HfTi2S3Se2Te (Cm)

This crystal was built from Hf3S3Se2Te (Cm; itself made from HfSe2 by substitution) by replacing 66.7% of the Hf by Ti in an ordered pattern.

We optimised the atoms and lattice with plane-wave r2SCAN+D3(BJ) in our DFT code, keeping the symmetry. We then ran optB88-vdW (Quantum ESPRESSO) on the result. For comparison we relaxed it with rVV10 (our DFT code).

Computing times, on virtual CPUs of a shared AMD EPYC server
Method | k-points | One run
r2SCAN+D3(BJ) (our DFT code) | 8×8×4 | 2.7 min on 1 CPU
rVV10 (our DFT code) | 8×8×4 | 90 s on 1 CPU
optB88-vdW (Quantum ESPRESSO) | 8×8×4 | not given
r2SCAN+SOC (our DFT code) | 8×8×4 | 4.6 min on 4 CPUs
HSE06+D3(BJ) (VASP) | 5×5×2 | not given
One run is the wall time to compute the 9-atom cell from scratch, at fixed geometry with those k-points, plus any analysis of its bands, orbitals and charges, which differs between methods.

The formation energy's elemental references include the S8 molecule. The density of states is a broadened average over interpolated bands, and can be 20% or more from the value at the Fermi level itself.

Monoclinic, Cm (No. 8), with a = 13.752 Å, b = 3.553 Å, c = 8.739 Å, β = 107.4°
S 2a (0.8101, 0, 0.849), 2a (0.4817, 0, 0.194), 2a (0.5195, 0, 0.807)
Se 2a (0.1989, 0, 0.138), 2a (0.8579, 0, 0.474)
Te 2a (0.1285, 0, 0.542)
Hf 2a (0.9960, 0, 0.999)
Ti 2a (0.6686, 0, 0.323), 2a (0.3387, 0, 0.675)

At 0 K, rVV10 finds no imaginary vibration at the zone centre.

Property | Method and value
Formation energy (eV/atom) | r2SCAN+D3(BJ) gives −1.449, rVV10 gives −1.260
Volume per atom (Å³) | r2SCAN+D3(BJ) gives 22.64, rVV10 gives 23.21
Bulk modulus (GPa) | rVV10 gives 36
Density of states within 0.4 eV of E_F (states/eV per atom) | r2SCAN+D3(BJ) gives 0.29, rVV10 gives 0.37, optB88-vdW gives 0.34
Shear modulus (GPa) | rVV10 gives 20

It has no band gap in r2SCAN+D3(BJ), and the states at the Fermi level are mainly Ti d.